HfZr2NbN4 (Cmmm)

The starting structure is that of ZrN (Fm-3m), with 1/4 of the Zr replaced by Nb and 1/4 of the Zr replaced by Hf in one ordered arrangement.

Method
Structure relaxed by PBEsol in the program VASP. Relaxed separately: the machine-learned potential PET-OMAD-S.

Computing times, on virtual CPUs of a shared server
Method | k-points | One run
PBEsol (VASP) | 7×7×12 | 2.6 min on 2 CPUs
r2SCAN (VASP) | 7×7×12 | 8 min on 2 CPUs
PET-OMAD-S | n/a | under 1 s on 1 CPU
One run is the wall time to compute the 8-atom cell from scratch, at fixed geometry with those k-points, plus any analysis of its bands, orbitals and charges, which differs between methods.

The density of states is a broadened average over interpolated bands, and can be 20% or more from the value at the Fermi level itself. The k-mesh alone can make changes of about 3% in the density of states, so its trend here is hardly resolved.

Properties
Property | PBEsol | PET-OMAD-S
Formation energy (eV/atom) | −1.789 | −1.769
Volume per atom (Å³) | 11.36 | 11.36
Bulk modulus (GPa) | n/a | 259
Density of states at E_F (states/eV per atom) | 0.37 | n/a

It has no band gap in PBEsol, and the states at the Fermi level are mainly Nb d and Zr d.

Stability
At 0 K, PET-OMAD-S finds it unstable, with imaginary vibration in a supercell of 16 atoms (down to 145i cm⁻¹).

Structure
The crystal is orthorhombic (Cmmm). Its primitive cell in POSCAR format:
HfZr2NbN4
1.0
5.509 0.0001 0
-1.8308 5.1959 0
0 0 3.1744
N Zr Nb Hf
4 2 1 1
Direct
0.7465 0.2535 0
0.2553 0.2553 0.5
0.7447 0.7447 0.5
0.2535 0.7465 0
0 0.5 0.5
0.5 0 0.5
0 0 0
0.5 0.5 0